Relaxed structures: Cs2LaTa2O8

A uniaxial stress strained Cs2LaTa2O8 along [100]. Positive strain is tensile. Indices refer to the conventional cell of the ordered crystal (P4/mmm). The atoms and the rest of the lattice relaxed, so that the only stress is the imposed one.

Cs2LaTa2O8 (P4/mmm), -1.6% uniaxial strain along [100], relaxed in PBE (VASP):
{"group": "Pmmm", "cell": {"a": 3.853, "b": 3.913, "c": 15.511}, "sites": [["Cs", "2q", 0, 0, 0.3767], ["La", "1a", 0, 0, 0], ["O", "1f", 0.5, 0.5, 0], ["O", "1h", 0.5, 0.5, 0.5], ["O", "2r", 0, 0.5, 0.1202], ["O", "2s", 0.5, 0, 0.1217], ["O", "2t", 0.5, 0.5, 0.266], ["Ta", "2t", 0.5, 0.5, 0.1497]]}

Cs2LaTa2O8 (P4/mmm), -0.8% uniaxial strain along [100], relaxed in PBE (VASP):
{"group": "Pmmm", "cell": {"a": 3.885, "b": 3.915, "c": 15.455}, "sites": [["Cs", "2q", 0, 0, 0.3763], ["La", "1a", 0, 0, 0], ["O", "1f", 0.5, 0.5, 0], ["O", "1h", 0.5, 0.5, 0.5], ["O", "2r", 0, 0.5, 0.1205], ["O", "2s", 0.5, 0, 0.1212], ["O", "2t", 0.5, 0.5, 0.2656], ["Ta", "2t", 0.5, 0.5, 0.149]]}

Cs2LaTa2O8 (P4/mmm), +0.8% uniaxial strain along [100], relaxed in PBE (VASP):
{"group": "Pmmm", "cell": {"a": 3.917, "b": 3.947, "c": 15.357}, "sites": [["Cs", "2q", 0, 0, 0.3755], ["La", "1a", 0, 0, 0], ["O", "1f", 0.5, 0.5, 0], ["O", "1h", 0.5, 0.5, 0.5], ["O", "2r", 0, 0.5, 0.1203], ["O", "2s", 0.5, 0, 0.1208], ["O", "2t", 0.5, 0.5, 0.265], ["Ta", "2t", 0.5, 0.5, 0.1477]]}

Cs2LaTa2O8 (P4/mmm), +1.6% uniaxial strain along [100], relaxed in PBE (VASP):
{"group": "Pmmm", "cell": {"a": 3.918, "b": 3.979, "c": 15.314}, "sites": [["Cs", "2q", 0, 0, 0.3752], ["La", "1a", 0, 0, 0], ["O", "1f", 0.5, 0.5, 0], ["O", "1h", 0.5, 0.5, 0.5], ["O", "2r", 0, 0.5, 0.1199], ["O", "2s", 0.5, 0, 0.1208], ["O", "2t", 0.5, 0.5, 0.2648], ["Ta", "2t", 0.5, 0.5, 0.1471]]}

Cs2LaTa2O8 (P4/mmm), +1.6% uniaxial strain along [100], other dimensions held, relaxed in PBE (VASP):
{"group": "Pmmm", "cell": {"a": 3.916, "b": 3.979, "c": 15.404}, "sites": [["Cs", "2q", 0, 0, 0.3748], ["La", "1a", 0, 0, 0], ["O", "1f", 0.5, 0.5, 0], ["O", "1h", 0.5, 0.5, 0.5], ["O", "2r", 0, 0.5, 0.1194], ["O", "2s", 0.5, 0, 0.1203], ["O", "2t", 0.5, 0.5, 0.2635], ["Ta", "2t", 0.5, 0.5, 0.1465]]}
